Computed properties of AuCu4In3 (P3m1)

This crystal was modelled from CoCu4In3 (P3m1; itself made from Cu by substitution) by replacing Co by Ag, then replacing Ag by Au.

Method
r2SCAN: meta-GGA DFT (VASP), gave the structure
PBEsol: plane-wave DFT (GPAW), relaxed for itself
PET-OMat-S: machine-learned potential, relaxed for itself

Computing times, on virtual CPUs of a shared Intel Xeon server
Method | k-points | One run
r2SCAN (VASP) | 15×15×2 | not given
r2SCAN (GPAW) | 15×15×2 | 2.9 min on 8 CPUs
PBEsol (GPAW) | 15×15×2 | 95 s on 6 CPUs
TM (VASP) | 15×15×2 | not given
PET-OMat-S | n/a | under 1 s on 1 CPU
One run is the wall time to compute the 8-atom cell from scratch, at fixed geometry with those k-points, plus any analysis of its bands, orbitals and charges, which differs between methods.

A machine-learned potential finds that this structure, once disturbed, distorts and gains at least 151 meV per atom. The density of states is a broadened average over interpolated bands, and can be 20% or more from the value at the Fermi level itself.

Structure
The crystal is trigonal (P3m1). Its primitive cell in POSCAR format:
AuCu4In3
1.0
3.0767 0 0
-1.5383 2.6645 0
0 0 16.8254
Au Cu In
1 4 3
Direct
0 0 0.3846
0.3333 0.6667 0.2683
0.3333 0.6667 0.5014
0.3333 0.6667 0.7494
0 0 0.8509
0.3333 0.6667 0.9764
0.6667 0.3333 0.1441
0.6667 0.3333 0.6249

Properties
Property | r2SCAN | PBEsol | PET-OMat-S
Formation energy (eV/atom) | 0.177 | 0.167 | 0.161
Volume per atom (Å³) | 17.24 | 16.79 | 17.65
Bulk modulus (GPa) | n/a | n/a | 77
Density of states at E_F (states/eV per atom) | 0.33 | 0.34 | n/a

It has no band gap in r2SCAN.

Stability
At 0 K, PET-OMat-S finds it unstable, with imaginary vibration in a supercell of 32 atoms (down to 66i cm⁻¹). In r2SCAN it is unstable against its elements.